Relaxed structures: WMo3Se6Te2

One point defect at a time was put into WMo3Se6Te2: Se vacancy (site 4 of 6); Te vacancy (next to 2 Mo and 1 W); W-on-Te antisite (next to 2 Mo and 1 W). The perfect cell has 24 atoms. Its lattice was held, and the atoms relaxed.

WMo3Se6Te2 (Pm), relaxed in r2SCAN+rVV10:
{"group": "Pm", "cell": {"a": 5.811, "b": 3.361, "c": 13.518, "beta": 90.02}, "sites": [["Mo", "1a", 0.1665, 0, 0.7505], ["Mo", "1b", 0.3327, 0.5, 0.2502], ["Mo", "1b", 0.6665, 0.5, 0.7495], ["Se", "1a", 0.1659, 0, 0.37], ["Se", "1a", 0.8318, 0, 0.8714], ["Se", "1a", 0.8344, 0, 0.6287], ["Se", "1b", 0.3316, 0.5, 0.6286], ["Se", "1b", 0.3346, 0.5, 0.8712], ["Se", "1b", 0.6664, 0.5, 0.1304], ["Te", "1a", 0.1682, 0, 0.1102], ["Te", "1b", 0.6667, 0.5, 0.3895], ["W", "1a", 0.8347, 0, 0.2498]]}

WMo3Se6Te2 (Pm), relaxed in rVV10:
{"group": "Pm", "cell": {"a": 5.901, "b": 3.415, "c": 13.545, "beta": 90.02}, "sites": [["Mo", "1a", 0.3322, 0, 0.2503], ["Mo", "1a", 0.6669, 0, 0.7494], ["Mo", "1b", 0.1669, 0.5, 0.7505], ["Se", "1a", 0.3317, 0, 0.6266], ["Se", "1a", 0.3351, 0, 0.8731], ["Se", "1a", 0.6659, 0, 0.1283], ["Se", "1b", 0.1656, 0.5, 0.372], ["Se", "1b", 0.832, 0.5, 0.8733], ["Se", "1b", 0.8349, 0.5, 0.6268], ["Te", "1a", 0.6663, 0, 0.3916], ["Te", "1b", 0.168, 0.5, 0.1081], ["W", "1b", 0.8344, 0.5, 0.2498]]}

A neutral Se vacancy (site 4 of 6) in WMo3Se6Te2 (Pm), 24-atom cell, relaxed in r2SCAN+rVV10:
23
Lattice="-5.8112 -3.3607 -0.001 5.8112 -3.3607 0.001 0.0024 3.3607 13.5185" pbc="T T T"
Te -1.009 -5.047 1.47
Te -1.009 -1.674 1.47
Se -3.901 -3.361 1.745
Se 1.91 -3.361 1.75
W 0.931 -5.042 3.36
Mo -1.96 -3.361 3.363
Mo 3.849 -3.361 3.371
W 0.931 -1.679 3.36
Se -0.992 -1.682 4.986
Se 4.819 -1.679 4.987
Te 1.912 0 5.249
Te 1.907 -3.361 5.252
Se -1.895 -3.361 8.525
Se -4.83 -1.711 8.523
Se 0.982 -1.65 8.524
Se -1.863 0 8.519
Mo -3.839 0 10.144
Mo 2.011 0 10.15
Mo -0.951 -1.711 10.155
Mo -0.951 1.711 10.155
Se 1.016 -1.69 11.789
Se -1.919 0 11.78
Se 1.016 1.69 11.789

A neutral Se vacancy (site 4 of 6) in WMo3Se6Te2 (Pm), 24-atom cell, relaxed in rVV10:
23
Lattice="-5.9009 -3.4145 -0.0012 5.9009 -3.4145 0.0012 0.003 3.4145 13.5452" pbc="T T T"
Te -1.019 -5.129 1.442
Te -1.019 -1.7 1.442
Se -3.954 -3.415 1.721
Se 1.947 -3.415 1.724
W 0.952 -5.122 3.365
Mo -1.982 -3.415 3.369
Mo 3.916 -3.415 3.379
W 0.952 -1.707 3.365
Se -1.001 -1.709 5.023
Se 4.9 -1.706 5.024
Te 1.943 -3.415 5.292
Te 1.949 0 5.287
Se -1.93 -3.415 8.516
Se -4.911 -1.737 8.519
Se 0.99 -1.678 8.52
Se -1.9 0 8.513
Mo -0.975 -1.741 10.179
Mo -3.905 0 10.168
Mo 2.039 0 10.174
Mo -0.975 1.741 10.179
Se 1.025 -1.716 11.841
Se -1.956 0 11.832
Se 1.025 1.716 11.841

A neutral Te vacancy (next to 2 Mo and 1 W) in WMo3Se6Te2 (Pm), 24-atom cell, relaxed in r2SCAN+rVV10:
23
Lattice="-5.8112 -3.3607 -0.001 5.8112 -3.3607 0.001 0.0024 3.3607 13.5185" pbc="T T T"
Te -0.966 -5.041 1.463
Se -3.877 -3.367 1.743
Se 1.934 -3.355 1.744
W 0.963 -5.041 3.338
Mo 3.941 -3.448 3.357
Mo -1.871 -3.273 3.356
W 0.864 -1.68 3.363
Se 4.819 -1.68 4.934
Se -0.961 -1.68 5.056
Te 1.967 -3.336 5.199
Te 1.967 -0.025 5.199
Se -1.933 -3.358 8.525
Se -4.848 -1.68 8.524
Se 0.96 -1.68 8.53
Se -1.933 -0.002 8.525
Mo -0.972 -1.68 10.176
Mo -3.876 -0.001 10.163
Mo 1.935 0.001 10.164
Mo -0.971 1.68 10.166
Se 0.974 -1.68 11.809
Se -1.944 0.007 11.807
Se 3.868 -0.007 11.808
Se 0.966 1.68 11.811

A neutral Te vacancy (next to 2 Mo and 1 W) in WMo3Se6Te2 (Pm), 24-atom cell, relaxed in rVV10:
23
Lattice="-5.9009 -3.4145 -0.0012 5.9009 -3.4145 0.0012 0.003 3.4145 13.5452" pbc="T T T"
Te -0.985 -5.122 1.434
Se -3.936 -3.422 1.714
Se 1.965 -3.407 1.715
W 0.978 -5.122 3.336
Mo 4.006 -3.511 3.36
Mo -1.895 -3.318 3.359
W 0.867 -1.707 3.363
Se 4.895 -1.707 4.964
Se -0.976 -1.707 5.099
Te 1.995 -3.391 5.231
Te 1.995 -0.024 5.231
Se -1.961 -3.412 8.517
Se -4.923 -1.707 8.516
Se 0.975 -1.707 8.523
Se -1.961 -0.003 8.517
Mo -0.986 -1.707 10.199
Mo -3.935 -0.002 10.184
Mo 1.966 0.002 10.185
Mo -0.985 1.707 10.188
Se 0.991 -1.707 11.86
Se -1.973 0.008 11.859
Se 3.928 -0.008 11.86
Se 0.982 1.707 11.864

A neutral W-on-Te antisite (next to 2 Mo and 1 W) in WMo3Se6Te2 (Pm), 24-atom cell, relaxed in r2SCAN+rVV10:
24
Lattice="-5.8112 -3.3607 -0.001 5.8112 -3.3607 0.001 0.0024 3.3607 13.5185" pbc="T T T"
Te -0.923 -5.041 1.394
W -0.954 -1.68 1.595
Se -3.847 -3.362 1.668
Se 1.964 -3.36 1.669
W 0.855 -1.68 3.237
W 1.006 -5.041 3.3
Mo 3.942 -3.476 3.262
Mo -1.869 -3.245 3.262
Se 4.87 -1.68 4.897
Se -0.952 -1.68 5.063
Te 1.95 -3.363 5.22
Te 1.95 0.002 5.22
Se -1.953 -3.355 8.556
Se -4.858 -1.68 8.553
Se 0.948 -1.68 8.563
Se -1.953 -0.006 8.556
Mo -0.983 -1.68 10.213
Mo -3.896 -0.002 10.205
Mo 1.915 0.002 10.206
Mo -0.981 1.68 10.192
Se 0.959 -1.68 11.846
Se -1.953 0.018 11.842
Se 3.858 -0.018 11.843
Se 0.934 1.68 11.858

A neutral W-on-Te antisite (next to 2 Mo and 1 W) in WMo3Se6Te2 (Pm), 24-atom cell, relaxed in rVV10:
24
Lattice="-5.9009 -3.4145 -0.0012 5.9009 -3.4145 0.0012 0.003 3.4145 13.5452" pbc="T T T"
Te -0.939 -5.122 1.383
W -0.972 -1.707 1.567
Se -3.906 -3.414 1.657
Se 1.995 -3.415 1.658
W 0.857 -1.707 3.247
W 1.021 -5.122 3.322
Mo 4.01 -3.541 3.278
Mo -1.891 -3.288 3.277
Se 4.942 -1.707 4.945
Se -0.963 -1.707 5.115
Te 1.983 -3.415 5.268
Te 1.983 0 5.268
Se -1.982 -3.409 8.537
Se -4.934 -1.707 8.533
Se 0.963 -1.707 8.546
Se -1.982 -0.005 8.537
Mo -0.998 -1.707 10.224
Mo -3.956 -0.004 10.216
Mo 1.944 0.004 10.217
Mo -0.996 1.707 10.202
Se 0.975 -1.707 11.883
Se -1.984 0.019 11.881
Se 3.917 -0.019 11.883
Se 0.948 1.707 11.899
